Relaxed structures: Cu2HgSnTe4

In Cu2HgSnTe4, one Hg atom in 4 was replaced by Mn, Co or Ge. All runs used one cell of 32 atoms, in which the atoms and the lattice relaxed.

Mn substituting for Hg in Cu2HgSnTe4 (I-42m), 1 in 4, spin-polarized, relaxed in r2SCAN:
{"group": "I-4m2", "cell": {"a": 8.866, "c": 24.529}, "sites": [["Cu", "16j", 0.2482, 0.2489, 0.8755], ["Hg", "2b", 0, 0, 0.5], ["Hg", "2c", 0, 0.5, 0.25], ["Hg", "2d", 0, 0.5, 0.75], ["Mn", "2a", 0, 0, 0], ["Sn", "4e", 0, 0, 0.2512], ["Sn", "4f", 0, 0.5, 0.0003], ["Te", "8i", 0, 0.2445, 0.9313], ["Te", "8i", 0, 0.246, 0.1793], ["Te", "8i", 0, 0.2486, 0.6779], ["Te", "8i", 0, 0.2518, 0.4283]]}

Mn substituting for Hg in Cu2HgSnTe4 (I-42m), 1 in 4, spin-polarized, relaxed in PBEsol:
{"group": "I-4m2", "cell": {"a": 8.782, "c": 24.285}, "sites": [["Cu", "16j", 0.2476, 0.2486, 0.8758], ["Hg", "2b", 0, 0, 0.5], ["Hg", "2c", 0, 0.5, 0.25], ["Hg", "2d", 0, 0.5, 0.75], ["Mn", "2a", 0, 0, 0], ["Sn", "4e", 0, 0, 0.2515], ["Sn", "4f", 0, 0.5, 0.5002], ["Te", "8i", 0, 0.2391, 0.9314], ["Te", "8i", 0, 0.2482, 0.1785], ["Te", "8i", 0, 0.2504, 0.4277], ["Te", "8i", 0, 0.2517, 0.6768]]}

Mn substituting for Hg in Cu2HgSnTe4 (I-42m), 1 in 4, spin-polarized, relaxed in r2SCAN+rVV10:
{"group": "I-4m2", "cell": {"a": 8.817, "c": 24.363}, "sites": [["Cu", "16j", 0.2481, 0.2488, 0.8755], ["Hg", "2b", 0, 0, 0.5], ["Hg", "2c", 0, 0.5, 0.25], ["Hg", "2d", 0, 0.5, 0.75], ["Mn", "2a", 0, 0, 0], ["Sn", "4e", 0, 0, 0.2513], ["Sn", "4f", 0, 0.5, 0.0002], ["Te", "8i", 0, 0.2439, 0.9312], ["Te", "8i", 0, 0.2463, 0.1792], ["Te", "8i", 0, 0.2492, 0.6777], ["Te", "8i", 0, 0.2515, 0.4281]]}

Co substituting for Hg in Cu2HgSnTe4 (I-42m), 1 in 4, spin-polarized, relaxed in r2SCAN:
{"group": "I-4m2", "cell": {"a": 8.825, "c": 24.45}, "sites": [["Co", "2a", 0, 0, 0], ["Cu", "16j", 0.245, 0.2468, 0.8767], ["Hg", "2b", 0, 0, 0.5], ["Hg", "2c", 0, 0.5, 0.25], ["Hg", "2d", 0, 0.5, 0.75], ["Sn", "4e", 0, 0, 0.2531], ["Sn", "4f", 0, 0.5, 0.5005], ["Te", "8i", 0, 0.2333, 0.9344], ["Te", "8i", 0, 0.2447, 0.1799], ["Te", "8i", 0, 0.2517, 0.6761], ["Te", "8i", 0, 0.253, 0.4283]]}

Co substituting for Hg in Cu2HgSnTe4 (I-42m), 1 in 4, spin-polarized, relaxed in PBEsol (doubtful):
{"group": "I-4m2", "cell": {"a": 8.718, "c": 24.214}, "sites": [["Co", "2a", 0, 0, 0], ["Cu", "16j", 0.2426, 0.2448, 0.8777], ["Hg", "2b", 0, 0, 0.5], ["Hg", "2c", 0, 0.5, 0.25], ["Hg", "2d", 0, 0.5, 0.75], ["Sn", "4e", 0, 0, 0.2552], ["Sn", "4f", 0, 0.5, 0.5027], ["Te", "8i", 0, 0.2187, 0.9363], ["Te", "8i", 0, 0.2461, 0.1794], ["Te", "8i", 0, 0.2535, 0.4283], ["Te", "8i", 0, 0.2585, 0.6733]]}

Co substituting for Hg in Cu2HgSnTe4 (I-42m), 1 in 4, spin-polarized, relaxed in r2SCAN+rVV10:
{"group": "I-4m2", "cell": {"a": 8.775, "c": 24.282}, "sites": [["Co", "2a", 0, 0, 0], ["Cu", "16j", 0.2446, 0.2468, 0.8767], ["Hg", "2b", 0, 0, 0.5], ["Hg", "2c", 0, 0.5, 0.25], ["Hg", "2d", 0, 0.5, 0.75], ["Sn", "4e", 0, 0, 0.2533], ["Sn", "4f", 0, 0.5, 0.5004], ["Te", "8i", 0, 0.2329, 0.9344], ["Te", "8i", 0, 0.2449, 0.1798], ["Te", "8i", 0, 0.2525, 0.676], ["Te", "8i", 0, 0.2528, 0.4281]]}

Ge substituting for Hg in Cu2HgSnTe4 (I-42m), 1 in 4, relaxed in r2SCAN:
{"group": "I-4m2", "cell": {"a": 8.925, "c": 24.45}, "sites": [["Cu", "16j", 0.2484, 0.2492, 0.1251], ["Ge", "2a", 0, 0, 0], ["Hg", "2b", 0, 0, 0.5], ["Hg", "2c", 0, 0.5, 0.25], ["Hg", "2d", 0, 0.5, 0.75], ["Sn", "4e", 0, 0, 0.2512], ["Sn", "4f", 0, 0.5, 0.0018], ["Te", "8i", 0, 0.2458, 0.1792], ["Te", "8i", 0, 0.2487, 0.6778], ["Te", "8i", 0, 0.2507, 0.4279], ["Te", "8i", 0, 0.2524, 0.9296]]}

Ge substituting for Hg in Cu2HgSnTe4 (I-42m), 1 in 4, relaxed in PBEsol:
{"group": "I-4m2", "cell": {"a": 8.856, "c": 24.156}, "sites": [["Cu", "16j", 0.2482, 0.2494, 0.125], ["Ge", "2a", 0, 0, 0], ["Hg", "2b", 0, 0, 0.5], ["Hg", "2c", 0, 0.5, 0.25], ["Hg", "2d", 0, 0.5, 0.75], ["Sn", "4e", 0, 0, 0.2514], ["Sn", "4f", 0, 0.5, 0.0017], ["Te", "8i", 0, 0.2474, 0.1786], ["Te", "8i", 0, 0.249, 0.4273], ["Te", "8i", 0, 0.2508, 0.9287], ["Te", "8i", 0, 0.2509, 0.6769]]}

Ge substituting for Hg in Cu2HgSnTe4 (I-42m), 1 in 4, relaxed in r2SCAN+rVV10:
{"group": "I-4m2", "cell": {"a": 8.878, "c": 24.263}, "sites": [["Cu", "16j", 0.2482, 0.2489, 0.125], ["Ge", "2a", 0, 0, 0], ["Hg", "2b", 0, 0, 0.5], ["Hg", "2c", 0, 0.5, 0.25], ["Hg", "2d", 0, 0.5, 0.75], ["Sn", "4e", 0, 0, 0.2514], ["Sn", "4f", 0, 0.5, 0.0019], ["Te", "8i", 0, 0.246, 0.1792], ["Te", "8i", 0, 0.2495, 0.6775], ["Te", "8i", 0, 0.2502, 0.4277], ["Te", "8i", 0, 0.2516, 0.9297]]}
